Relaxed structures: In6N3PAs2

In In6N3PAs2, every In atom was replaced by Al or Ga. Each began in the structure of In6N3PAs2, and the atoms and the lattice relaxed within its symmetry.

In6N3PAs2 (P31m), relaxed in SG4 (VASP):
{"group": "P31m", "cell": {"a": 6.65, "c": 6.51}, "sites": [["As", "2b", "1/3", "2/3", 0.6345], ["In", "1a", 0, 0, 0.0267], ["In", "2b", "1/3", "2/3", 0.0406], ["In", "3c", 0, 0.6746, 0.451], ["N", "3c", 0, 0.6694, 0.1194], ["P", "1a", 0, 0, 0.6318]]}

In6N3PAs2 (P31m), relaxed in r2SCAN+D3(BJ)+SOC (our DFT code):
{"group": "P31m", "cell": {"a": 6.68, "c": 6.466}, "sites": [["As", "2b", "1/3", "2/3", 0.6322], ["In", "1a", 0, 0, 0.0257], ["In", "2b", "1/3", "2/3", 0.0377], ["In", "3c", 0, 0.6741, 0.4546], ["N", "3c", 0, 0.6692, 0.1202], ["P", "1a", 0, 0, 0.6302]]}

Al6N3PAs2 (P31m), relaxed in r2SCAN (our DFT code):
{"group": "P31m", "cell": {"a": 6.082, "c": 5.846}, "sites": [["Al", "1a", 0, 0, 0.0336], ["Al", "2b", "1/3", "2/3", 0.0456], ["Al", "3c", 0, 0.6746, 0.4462], ["As", "2b", "1/3", "2/3", 0.6303], ["N", "3c", 0, 0.6697, 0.1227], ["P", "1a", 0, 0, 0.6278]]}

Al6N3PAs2 (P31m), relaxed in SG4 (VASP):
{"group": "P31m", "cell": {"a": 6.038, "c": 5.866}, "sites": [["Al", "1a", 0, 0, 0.0354], ["Al", "2b", "1/3", "2/3", 0.05], ["Al", "3c", 0, 0.6756, 0.4424], ["As", "2b", "1/3", "2/3", 0.6333], ["N", "3c", 0, 0.67, 0.12], ["P", "1a", 0, 0, 0.6307]]}

Al6N3PAs2 (P31m), relaxed in HSE06 (our DFT code):
{"group": "P31m", "cell": {"a": 6.076, "c": 5.839}, "sites": [["Al", "1a", 0, 0, 0.0336], ["Al", "2b", "1/3", "2/3", 0.0463], ["Al", "3c", 0, 0.6748, 0.446], ["As", "2b", "1/3", "2/3", 0.6303], ["N", "3c", 0, 0.6698, 0.1225], ["P", "1a", 0, 0, 0.6278]]}

Ga6N3PAs2 (P31m), relaxed in SG4 (VASP):
{"group": "P31m", "cell": {"a": 6.131, "c": 5.95}, "sites": [["As", "2b", "1/3", "2/3", 0.6313], ["Ga", "1a", 0, 0, 0.0284], ["Ga", "2b", "1/3", "2/3", 0.042], ["Ga", "3c", 0, 0.6759, 0.4497], ["N", "3c", 0, 0.67, 0.1226], ["P", "1a", 0, 0, 0.6284]]}

Ga6N3PAs2 (P31m), relaxed in r2SCAN+D3(BJ)+SOC (our DFT code):
{"group": "P31m", "cell": {"a": 6.141, "c": 5.915}, "sites": [["As", "2b", "1/3", "2/3", 0.6294], ["Ga", "1a", 0, 0, 0.027], ["Ga", "2b", "1/3", "2/3", 0.0387], ["Ga", "3c", 0, 0.6752, 0.4531], ["N", "3c", 0, 0.6696, 0.1237], ["P", "1a", 0, 0, 0.6268]]}

Ga6N3PAs2 (P31m), relaxed in HSE06 (our DFT code):
{"group": "P31m", "cell": {"a": 6.168, "c": 5.95}, "sites": [["As", "2b", "1/3", "2/3", 0.6293], ["Ga", "1a", 0, 0, 0.0277], ["Ga", "2b", "1/3", "2/3", 0.0394], ["Ga", "3c", 0, 0.6752, 0.4521], ["N", "3c", 0, 0.6696, 0.124], ["P", "1a", 0, 0, 0.6268]]}
